Relaxed structures: TaMoN2

A uniaxial stress strained TaMoN2 along [0001]. Positive strain is tensile. The atoms and the rest of the lattice relaxed, so that the only stress is the imposed one.

TaMoN2 (P3m1), relaxed in r2SCAN (VASP):
{"group": "P3m1", "cell": {"a": 2.888, "c": 11.541}, "sites": [["Mo", "1a", 0, 0, 0.2535], ["Mo", "1a", 0, 0, 0.4992], ["N", "1b", "1/3", "2/3", 0.6241], ["N", "1b", "1/3", "2/3", 0.8709], ["N", "1c", "2/3", "1/3", 0.1334], ["N", "1c", "2/3", "1/3", 0.3702], ["Ta", "1a", 0, 0, 0.0016], ["Ta", "1a", 0, 0, 0.7472]]}

TaMoN2 (P3m1), -1% uniaxial strain along [0001], relaxed in r2SCAN (VASP):
{"group": "P3m1", "cell": {"a": 2.897, "c": 11.42}, "sites": [["Mo", "1a", 0, 0, 0.2537], ["Mo", "1a", 0, 0, 0.4986], ["N", "1b", "1/3", "2/3", 0.624], ["N", "1b", "1/3", "2/3", 0.8711], ["N", "1c", "2/3", "1/3", 0.1329], ["N", "1c", "2/3", "1/3", 0.3707], ["Ta", "1a", 0, 0, 0.0019], ["Ta", "1a", 0, 0, 0.747]]}

TaMoN2 (P3m1), -1% uniaxial strain along [0001], relaxed in PBEsol (VASP):
{"group": "P3m1", "cell": {"a": 2.881, "c": 11.338}, "sites": [["Mo", "1a", 0, 0, 0.2537], ["Mo", "1a", 0, 0, 0.4982], ["N", "1b", "1/3", "2/3", 0.6233], ["N", "1b", "1/3", "2/3", 0.8714], ["N", "1c", "2/3", "1/3", 0.133], ["N", "1c", "2/3", "1/3", 0.3714], ["Ta", "1a", 0, 0, 0.0021], ["Ta", "1a", 0, 0, 0.7469]]}

TaMoN2 (P3m1), -0.5% uniaxial strain along [0001], relaxed in r2SCAN (VASP):
{"group": "P3m1", "cell": {"a": 2.893, "c": 11.477}, "sites": [["Mo", "1a", 0, 0, 0.2536], ["Mo", "1a", 0, 0, 0.4989], ["N", "1b", "1/3", "2/3", 0.6241], ["N", "1b", "1/3", "2/3", 0.871], ["N", "1c", "2/3", "1/3", 0.1331], ["N", "1c", "2/3", "1/3", 0.3705], ["Ta", "1a", 0, 0, 0.0018], ["Ta", "1a", 0, 0, 0.7471]]}

TaMoN2 (P3m1), -0.5% uniaxial strain along [0001], relaxed in PBEsol (VASP):
{"group": "P3m1", "cell": {"a": 2.877, "c": 11.395}, "sites": [["Mo", "1a", 0, 0, 0.2537], ["Mo", "1a", 0, 0, 0.4984], ["N", "1b", "1/3", "2/3", 0.6233], ["N", "1b", "1/3", "2/3", 0.8713], ["N", "1c", "2/3", "1/3", 0.1332], ["N", "1c", "2/3", "1/3", 0.3713], ["Ta", "1a", 0, 0, 0.0019], ["Ta", "1a", 0, 0, 0.7469]]}

TaMoN2 (P3m1), +0.5% uniaxial strain along [0001], relaxed in r2SCAN (VASP):
{"group": "P3m1", "cell": {"a": 2.885, "c": 11.593}, "sites": [["Mo", "1a", 0, 0, 0.2534], ["Mo", "1a", 0, 0, 0.4994], ["N", "1b", "1/3", "2/3", 0.6241], ["N", "1b", "1/3", "2/3", 0.8708], ["N", "1c", "2/3", "1/3", 0.1336], ["N", "1c", "2/3", "1/3", 0.3699], ["Ta", "1a", 0, 0, 0.0015], ["Ta", "1a", 0, 0, 0.7473]]}

TaMoN2 (P3m1), +0.5% uniaxial strain along [0001], relaxed in PBEsol (VASP):
{"group": "P3m1", "cell": {"a": 2.87, "c": 11.51}, "sites": [["Mo", "1a", 0, 0, 0.2536], ["Mo", "1a", 0, 0, 0.4988], ["N", "1b", "1/3", "2/3", 0.6232], ["N", "1b", "1/3", "2/3", 0.8712], ["N", "1c", "2/3", "1/3", 0.1335], ["N", "1c", "2/3", "1/3", 0.3709], ["Ta", "1a", 0, 0, 0.0017], ["Ta", "1a", 0, 0, 0.7471]]}

TaMoN2 (P3m1), +1% uniaxial strain along [0001], relaxed in r2SCAN (VASP):
{"group": "P3m1", "cell": {"a": 2.882, "c": 11.651}, "sites": [["Mo", "1a", 0, 0, 0.2533], ["Mo", "1a", 0, 0, 0.4997], ["N", "1b", "1/3", "2/3", 0.6241], ["N", "1b", "1/3", "2/3", 0.8707], ["N", "1c", "2/3", "1/3", 0.1338], ["N", "1c", "2/3", "1/3", 0.3696], ["Ta", "1a", 0, 0, 0.0014], ["Ta", "1a", 0, 0, 0.7474]]}

TaMoN2 (P3m1), +1% uniaxial strain along [0001], relaxed in PBEsol (VASP):
{"group": "P3m1", "cell": {"a": 2.866, "c": 11.567}, "sites": [["Mo", "1a", 0, 0, 0.2535], ["Mo", "1a", 0, 0, 0.499], ["N", "1b", "1/3", "2/3", 0.6232], ["N", "1b", "1/3", "2/3", 0.8712], ["N", "1c", "2/3", "1/3", 0.1337], ["N", "1c", "2/3", "1/3", 0.3706], ["Ta", "1a", 0, 0, 0.0016], ["Ta", "1a", 0, 0, 0.7472]]}

TaMoN2 (P3m1), +1% uniaxial strain along [0001], other dimensions held, relaxed in r2SCAN (VASP):
{"group": "P3m1", "cell": {"a": 2.889, "c": 11.651}, "sites": [["Mo", "1a", 0, 0, 0.2534], ["Mo", "1a", 0, 0, 0.4996], ["N", "1b", "1/3", "2/3", 0.6242], ["N", "1b", "1/3", "2/3", 0.8707], ["N", "1c", "2/3", "1/3", 0.1338], ["N", "1c", "2/3", "1/3", 0.3696], ["Ta", "1a", 0, 0, 0.0014], ["Ta", "1a", 0, 0, 0.7474]]}

TaMoN2 (P3m1), +1% uniaxial strain along [0001], other dimensions held, relaxed in PBEsol (VASP):
{"group": "P3m1", "cell": {"a": 2.873, "c": 11.567}, "sites": [["Mo", "1a", 0, 0, 0.2535], ["Mo", "1a", 0, 0, 0.4989], ["N", "1b", "1/3", "2/3", 0.6233], ["N", "1b", "1/3", "2/3", 0.8711], ["N", "1c", "2/3", "1/3", 0.1337], ["N", "1c", "2/3", "1/3", 0.3707], ["Ta", "1a", 0, 0, 0.0017], ["Ta", "1a", 0, 0, 0.7471]]}
